Crystal record: Rb2PtCl3Br3 (R3m)

The starting structure is that of Rb2PtCl6 (Fm-3m), with half of the Cl replaced by Br in one ordered arrangement.

Method
The geometry is from PBE (our DFT code, 420 eV cutoff) under symmetry constraints. Single-point runs followed with the hybrid HSE06@PBE (GPAW). Values from the machine-learned potential PET-OMAD-S follow a separate relaxation.

The HSE06@PBE k-mesh misses a band edge, which was reached by a step of 0.22 eV along the PBE bands. Spin-orbit coupling is left out of the properties listed below, though the crystal holds Pt. The formation energy's elemental references include the Br2 molecule.

Structure
The crystal is trigonal (R3m). Its primitive cell in JSON:
{"lattice_angstrom": [[3.7271, 2.1518, 6.0513], [-3.7271, 2.1518, 6.0513], [0.0, -4.3037, 6.0513]], "species": ["Cl", "Cl", "Cl", "Br", "Br", "Br", "Rb", "Rb", "Pt"], "fractional": [[0.7735, 0.2226, 0.7735], [0.2226, 0.7735, 0.7735], [0.7735, 0.7735, 0.2226], [0.763, 0.235, 0.235], [0.235, 0.763, 0.235], [0.235, 0.235, 0.763], [0.2493, 0.2493, 0.2493], [0.7496, 0.7496, 0.7496], [0.9984, 0.9984, 0.9984]]}

Stability
At 0 K, PBE finds a vibration that is very soft or unstable.

Properties
Method | Band gap (eV) | Formation energy (eV/atom) | Volume per atom (Å³) | Bulk modulus (GPa)
PBE | 1.60 | −1.200 | 32.36 | 10
HSE06@PBE | 2.71 | n/a | n/a | n/a
PET-OMAD-S | n/a | −1.219 | 29.30 | 15

In PBE the gap is nearly direct; the valence edge is mainly Br p and Cl p; the conduction edge is mainly Pt d and Cl p.

Computing times, on virtual CPUs of a shared Intel Xeon (Granite Rapids) server
Method | k-points | One run
PBE (our DFT code) | 4×4×4 | 57 s on 1 CPU
r2SCAN+D3(BJ) (our DFT code) | 4×4×4 | 32 s on 1 CPU
HSE06@PBE (GPAW) | 3×3×3 | not given
PET-OMAD-S | n/a | under 1 s on 1 CPU
One run is the wall time to compute the 9-atom cell from scratch, at fixed geometry with those k-points, plus any analysis of its bands, orbitals and charges, which differs between methods.